Relaxed structures: Li4IrO5

Films of Li4IrO5 were cut with (001), (100) or (110) faces. Each has the bulk's composition, and bare surfaces. Indices refer to the conventional cell of the ordered crystal (I4/m). On the cubic axes of the simpler crystal in which Li and Ir aren't told apart, (001) is of the type {100}, (100) is of the type {310} and (110) is of the type {210}. The in-plane lattice was held at the bulk's, and all atoms relaxed.

The (001) surface of Li4IrO5 (I4/m), 7.8 Å film, relaxed in r2SCAN:
40
Lattice="6.5918 0 0 0 6.5918 0 0 0 18.8301" pbc="T T F"
Li 1.988 0.661 6.441
O 3.878 1.499 6.362
Li 5.93 1.988 6.441
O 1.499 2.714 6.362
O 5.092 3.878 6.362
Li 0.661 4.604 6.441
O 2.714 5.092 6.362
Li 4.604 5.93 6.441
O 0 0 6.518
Ir 3.296 3.296 6.586
Ir 0 0 8.403
O 1.84 0.619 8.403
Li 3.987 1.188 8.449
O 5.973 1.84 8.403
Li 1.188 2.605 8.449
O 3.296 3.296 8.422
Li 5.404 3.987 8.449
O 0.619 4.752 8.403
Li 2.605 5.404 8.449
O 4.752 5.973 8.403
O 0 0 10.409
Li 2.108 0.691 10.381
O 3.915 1.456 10.427
Li 5.901 2.108 10.381
O 1.456 2.677 10.427
Ir 3.296 3.296 10.428
O 5.136 3.915 10.427
Li 0.691 4.484 10.381
O 2.677 5.136 10.427
Li 4.484 5.901 10.381
Ir 0 0 12.244
O 3.296 3.296 12.312
Li 3.957 1.308 12.389
Li 1.308 2.635 12.389
Li 5.284 3.957 12.389
Li 2.635 5.284 12.389
O 1.797 0.582 12.468
O 6.01 1.797 12.468
O 0.582 4.795 12.468
O 4.795 6.01 12.468

The (001) surface of Li4IrO5 (I4/m), 7.8 Å film, relaxed in PBEsol:
40
Lattice="6.617 0 0 0 6.617 0 0 0 18.8301" pbc="T T F"
O 3.886 1.513 6.368
O 1.513 2.731 6.368
O 5.104 3.886 6.368
O 2.731 5.104 6.368
O 0 0 6.526
Li 1.991 0.69 6.451
Li 5.927 1.991 6.451
Li 0.69 4.626 6.451
Li 4.626 5.927 6.451
Ir 3.309 3.309 6.616
Ir 0 0 8.409
O 1.842 0.625 8.405
O 5.992 1.842 8.405
O 3.309 3.309 8.445
O 0.625 4.775 8.405
O 4.775 5.992 8.405
Li 4.018 1.182 8.452
Li 1.182 2.599 8.452
Li 5.435 4.018 8.452
Li 2.599 5.435 8.452
O 0 0 10.385
Li 2.127 0.709 10.378
O 3.934 1.466 10.425
Li 5.908 2.127 10.378
O 1.466 2.683 10.425
Ir 3.309 3.309 10.421
O 5.151 3.934 10.425
Li 0.709 4.49 10.378
O 2.683 5.151 10.425
Li 4.49 5.908 10.378
Ir 0 0 12.214
O 3.309 3.309 12.305
Li 3.999 1.317 12.379
Li 1.317 2.618 12.379
Li 5.3 3.999 12.379
Li 2.618 5.3 12.379
O 1.795 0.578 12.462
O 6.039 1.795 12.462
O 0.578 4.822 12.462
O 4.822 6.039 12.462

The (100) surface of Li4IrO5 (I4/m), 9.9 Å film, relaxed in r2SCAN:
30
Lattice="3.913 0 0 0 6.5918 0 0 0 22.578" pbc="T T F"
Li 1.956 0.296 6.059
O 0 0.415 6.229
Li 0 2.217 6.237
O 1.956 2.718 6.401
Li 0 6.039 7.772
Ir 1.956 3.657 7.928
O 1.956 5.466 7.961
O 0 3.49 8.056
Li 1.956 0.639 9.225
O 0 0.501 9.449
O 1.956 2.775 9.573
Li 0 2.674 9.894
Li 1.956 4.547 10.772
O 0 4.721 10.835
Ir 0 0 11.289
O 1.956 0 11.289
O 0 1.871 11.743
Li 1.956 2.045 11.806
Li 0 3.918 12.684
O 1.956 3.816 13.005
O 0 6.091 13.129
Li 1.956 5.953 13.353
O 0 3.102 14.522
O 1.956 1.125 14.617
Ir 1.956 2.934 14.65
Li 0 0.553 14.806
O 1.956 3.874 16.177
Li 0 4.375 16.341
O 0 6.177 16.349
Li 1.956 6.296 16.519

The (100) surface of Li4IrO5 (I4/m), 9.9 Å film, relaxed in PBEsol:
30
Lattice="3.8867 0 0 0 6.617 0 0 0 22.578" pbc="T T F"
Li 1.943 0.286 6.02
O 0 0.418 6.195
Li 0 2.217 6.207
O 1.943 2.729 6.376
Li 0 6.089 7.752
Ir 1.943 3.673 7.908
O 1.943 5.485 7.916
O 0 3.507 8.034
Li 1.943 0.661 9.205
O 0 0.507 9.438
O 1.943 2.791 9.553
Li 0 2.661 9.892
Li 1.943 4.564 10.737
O 0 4.74 10.834
Ir 0 0 11.289
O 1.943 0 11.289
O 0 1.877 11.744
Li 1.943 2.053 11.841
Li 0 3.956 12.686
O 1.943 3.826 13.025
O 0 6.11 13.14
Li 1.943 5.956 13.373
O 0 3.11 14.544
O 1.943 1.132 14.662
Ir 1.943 2.944 14.67
Li 0 0.528 14.826
O 1.943 3.888 16.202
Li 0 4.4 16.371
O 0 6.199 16.383
Li 1.943 6.331 16.558

The (110) surface of Li4IrO5 (I4/m), 9.4 Å film, relaxed in r2SCAN:
20
Lattice="3.913 0 0 -1.9565 4.6611 0 0 0 21.5955" pbc="T T F"
Li 1.956 3.436 6.707
O 0 3.745 6.771
O 1.956 1.735 7.6
Li 0 1.987 7.676
O 0 0.018 8.398
Ir 1.956 0.023 8.417
O 0 2.987 9.35
Li 1.956 2.763 9.536
O 1.956 0.876 10.156
Li 0 0.945 10.424
Li 0 3.716 11.171
O 1.956 3.785 11.439
Li 1.956 1.899 12.06
O 0 1.674 12.245
O 0 4.643 13.197
Ir 1.956 4.638 13.179
Li 0 2.674 13.919
O 1.956 2.926 13.995
O 0 0.916 14.824
Li 1.956 1.225 14.888

The (110) surface of Li4IrO5 (I4/m), 9.4 Å film, relaxed in PBEsol:
20
Lattice="3.8867 0 0 -1.9434 4.6789 0 0 0 21.5955" pbc="T T F"
Li 1.943 3.438 6.689
O 0 3.759 6.759
O 1.943 1.736 7.589
Li 0 2.002 7.663
O 0 0.012 8.398
Ir 1.943 0.021 8.412
O 0 3 9.342
Li 1.943 2.759 9.526
O 1.943 0.88 10.153
Li 0 0.944 10.435
Li 0 3.735 11.161
O 1.943 3.799 11.443
Li 1.943 1.92 12.069
O 0 1.679 12.253
O 0 4.667 13.198
Ir 1.943 4.658 13.183
Li 0 2.677 13.932
O 1.943 2.943 14.007
O 0 0.92 14.836
Li 1.943 1.241 14.907
